Relaxed structures: MgTi2CrIr2Al2

In MgTi2CrIr2Al2, one Ir atom in 8 (14-fold site) was replaced by Mn or Au. All runs used one cell of 32 atoms, in which the atoms and the lattice relaxed.

MgTi2CrIr2Al2 (P-4m2), spin-polarized, relaxed in PBEsol:
{"group": "P-4m2", "cell": {"a": 4.292, "c": 6.188}, "sites": [["Al", "2g", 0, 0.5, 0.2402], ["Cr", "1b", 0.5, 0.5, 0], ["Ir", "1a", 0, 0, 0], ["Ir", "1c", 0.5, 0.5, 0.5], ["Mg", "1d", 0, 0, 0.5], ["Ti", "2g", 0, 0.5, 0.7652]]}

Mn substituting for Ir (14-fold site) in MgTi2CrIr2Al2 (P-4m2), 1 in 8, spin-polarized, relaxed in PBEsol:
32
Lattice="-4.3027 0 -6.1327 -4.3027 0 6.1327 0 8.6047 0" pbc="T T T"
Ti -4.355 6.454 -4.565
Ti -4.337 2.151 -4.505
Ir -4.302 4.306 -3.067
Cr -6.454 6.454 -3.061
Ir -4.302 8.601 -3.067
Cr -2.151 2.151 -3.025
Ti -6.454 0.017 -1.634
Al -4.333 2.151 -1.591
Ti -6.454 4.285 -1.634
Ti -2.151 4.362 -1.56
Al -4.275 6.454 -1.553
Ti -2.151 8.545 -1.56
Mg -8.585 0.01 0
Mg -4.323 0.01 0
Ir -6.454 2.151 0.014
Ir -2.151 2.151 -0.02
Mg -8.585 4.292 0
Mg -4.323 4.292 0
Ir -6.454 6.454 0.002
Mn -2.151 6.454 -0.005
Al -6.454 0.001 1.592
Ti -4.269 2.151 1.627
Al -6.454 4.301 1.592
Al -2.151 4.33 1.553
Ti -4.25 6.454 1.567
Al -2.151 8.577 1.553
Cr -2.151 2.151 3.037
Ir -4.304 4.306 3.066
Cr -6.454 6.454 3.057
Ir -4.304 8.601 3.066
Al -4.272 2.151 4.541
Al -4.331 6.454 4.58

Mn substituting for Ir (14-fold site) in MgTi2CrIr2Al2 (P-4m2), 1 in 8, spin-polarized, relaxed in r2SCAN (doubtful):
32
Lattice="-4.3364 0 -6.1684 -4.3364 0 6.1684 0 8.661 0" pbc="T T T"
Ti -4.391 2.165 -4.554
Ti -4.392 6.496 -4.635
Ir -4.332 4.341 -3.085
Cr -6.505 6.496 -3.08
Ir -4.332 8.651 -3.085
Cr -2.168 2.165 -3.039
Ti -6.505 0.047 -1.614
Al -4.386 2.165 -1.59
Ti -6.505 4.284 -1.614
Ti -2.168 4.369 -1.532
Al -4.31 6.496 -1.533
Ti -2.168 8.623 -1.532
Mg -8.653 0.014 0.001
Mg -4.356 0.014 0.001
Ir -6.505 2.165 0.012
Ir -2.168 2.165 -0.026
Mg -8.653 4.316 0.001
Mg -4.356 4.316 0.001
Ir -6.505 6.496 0.002
Mn -2.168 6.496 0.004
Ti -4.281 6.496 1.534
Al -6.505 0.009 1.571
Ti -4.282 2.165 1.615
Al -6.505 4.321 1.571
Al -2.168 4.332 1.552
Al -2.168 8.659 1.552
Cr -2.168 2.165 3.061
Ir -4.341 4.341 3.084
Cr -6.505 6.496 3.06
Ir -4.341 8.651 3.084
Al -4.287 2.165 4.578
Al -4.363 6.496 4.635

Au substituting for Ir (14-fold site) in MgTi2CrIr2Al2 (P-4m2), 1 in 8, spin-polarized, relaxed in PBEsol:
32
Lattice="-4.3061 0 -6.2135 -4.3061 0 6.2135 0 8.6083 0" pbc="T T T"
Ti -4.29 2.152 -4.554
Ti -4.2 6.456 -4.508
Ir -4.306 0.009 -3.107
Cr -6.459 2.152 -3.08
Cr -2.153 2.152 -3.099
Ir -4.306 4.295 -3.107
Cr -2.153 6.456 -3.102
Ti -6.459 0.007 -1.657
Ti -2.153 0.097 -1.707
Ti -2.153 4.207 -1.707
Ti -6.459 4.297 -1.657
Al -4.353 6.456 -1.656
Al -4.309 2.152 -1.615
Mg -8.611 0.004 0.001
Mg -4.308 0.004 0.001
Ir -6.459 2.152 0.002
Ir -2.153 2.152 0.006
Mg -8.611 4.301 0.001
Mg -4.308 4.301 0.001
Ir -6.459 6.456 -0.004
Au -2.153 6.456 -0.001
Al -6.459 0.015 1.617
Al -6.459 4.289 1.617
Al -2.153 0.057 1.655
Ti -4.322 2.152 1.659
Al -2.153 4.247 1.655
Ti -4.412 6.456 1.705
Ir -4.306 0.009 3.106
Ir -4.306 4.295 3.106
Cr -2.153 6.456 3.062
Al -4.303 2.152 4.599
Al -4.259 6.456 4.557

Au substituting for Ir (14-fold site) in MgTi2CrIr2Al2 (P-4m2), 1 in 8, spin-polarized, relaxed in r2SCAN:
32
Lattice="-4.354 0 -6.1998 -4.354 0 6.1998 0 8.6935 0" pbc="T T T"
Ti -4.291 2.173 -4.578
Ti -4.201 6.52 -4.539
Ir -4.392 0.007 -3.102
Cr -6.531 2.173 -3.059
Ir -4.392 4.34 -3.102
Ti -2.177 0.087 -1.694
Ti -2.177 4.26 -1.694
Ti -6.531 0.007 -1.562
Al -4.297 2.173 -1.594
Ti -6.531 4.339 -1.562
Al -4.329 6.52 -1.632
Mg -4.343 0.004 0.002
Mg -0.011 0.004 0.002
Ir -6.531 2.173 -0.026
Ir -2.177 2.173 0.019
Mg -4.343 4.342 0.002
Mg -0.011 4.342 0.002
Ir -6.531 6.52 -0.028
Au -2.177 6.52 0.015
Al -6.531 0.02 1.625
Al -2.177 0.066 1.594
Ti -4.417 2.173 1.622
Al -6.531 4.327 1.625
Al -2.177 4.281 1.594
Ti -4.507 6.52 1.661
Ir -4.316 0.007 3.098
Cr -6.531 2.173 3.094
Ir -4.316 4.34 3.098
Cr -6.531 6.52 3.079
Cr -2.177 6.52 3.067
Al -4.412 2.173 4.606
Al -4.379 6.52 4.568
